Relaxed structures: BiVO4

In BiVO4, one Bi atom in 6 was replaced by Ca or Y. All runs used one cell of 36 atoms, in which the atoms and the lattice relaxed.

Ca substituting for Bi in BiVO4 (I41/amd), 1 in 6, relaxed in r2SCAN:
{"group": "I-4m2", "cell": {"a": 7.257, "c": 19.233}, "sites": [["Bi", "2c", 0, 0.5, 0.25], ["Bi", "4e", 0, 0, 0.1693], ["Bi", "4f", 0, 0.5, 0.58], ["Ca", "2b", 0, 0, 0.5], ["O", "8i", 0, 0.1808, 0.2763], ["O", "8i", 0, 0.1825, 0.9435], ["O", "8i", 0, 0.1836, 0.6107], ["O", "8i", 0, 0.3167, 0.14], ["O", "8i", 0, 0.317, 0.8063], ["O", "8i", 0, 0.3199, 0.4738], ["V", "2a", 0, 0, 0], ["V", "2d", 0, 0.5, 0.75], ["V", "4e", 0, 0, 0.3349], ["V", "4f", 0, 0.5, 0.0828]]}

Ca substituting for Bi in BiVO4 (I41/amd), 1 in 6, relaxed in PBEsol:
{"group": "I-4m2", "cell": {"a": 7.257, "c": 19.125}, "sites": [["Bi", "2b", 0, 0, 0.5], ["Bi", "4e", 0, 0, 0.1696], ["Bi", "4f", 0, 0.5, 0.0811], ["Ca", "2d", 0, 0.5, 0.75], ["O", "8i", 0, 0.1806, 0.7241], ["O", "8i", 0, 0.1829, 0.0567], ["O", "8i", 0, 0.1833, 0.3902], ["O", "8i", 0, 0.3165, 0.8603], ["O", "8i", 0, 0.3176, 0.1932], ["O", "8i", 0, 0.3189, 0.5262], ["V", "2a", 0, 0, 0], ["V", "2c", 0, 0.5, 0.25], ["V", "4e", 0, 0, 0.3326], ["V", "4f", 0, 0.5, 0.5849]]}

Y substituting for Bi in BiVO4 (I41/amd), 1 in 6, relaxed in r2SCAN:
{"group": "I-4m2", "cell": {"a": 7.275, "c": 19.247}, "sites": [["Bi", "2c", 0, 0.5, 0.25], ["Bi", "4e", 0, 0, 0.1674], ["Bi", "4f", 0, 0.5, 0.5824], ["O", "8i", 0, 0.1786, 0.6068], ["O", "8i", 0, 0.1814, 0.2786], ["O", "8i", 0, 0.1815, 0.9435], ["O", "8i", 0, 0.3157, 0.4731], ["O", "8i", 0, 0.3184, 0.8064], ["O", "8i", 0, 0.3186, 0.1393], ["V", "2a", 0, 0, 0], ["V", "2d", 0, 0.5, 0.75], ["V", "4e", 0, 0, 0.3355], ["V", "4f", 0, 0.5, 0.0827], ["Y", "2b", 0, 0, 0.5]]}

Y substituting for Bi in BiVO4 (I41/amd), 1 in 6, relaxed in PBEsol:
{"group": "I-4m2", "cell": {"a": 7.272, "c": 19.133}, "sites": [["Bi", "2c", 0, 0.5, 0.25], ["Bi", "4e", 0, 0, 0.1675], ["Bi", "4f", 0, 0.5, 0.5824], ["O", "8i", 0, 0.1784, 0.6062], ["O", "8i", 0, 0.1815, 0.2785], ["O", "8i", 0, 0.1816, 0.9432], ["O", "8i", 0, 0.3152, 0.4733], ["O", "8i", 0, 0.3183, 0.8068], ["O", "8i", 0, 0.3185, 0.1397], ["V", "2a", 0, 0, 0], ["V", "2d", 0, 0.5, 0.75], ["V", "4e", 0, 0, 0.3357], ["V", "4f", 0, 0.5, 0.0826], ["Y", "2b", 0, 0, 0.5]]}
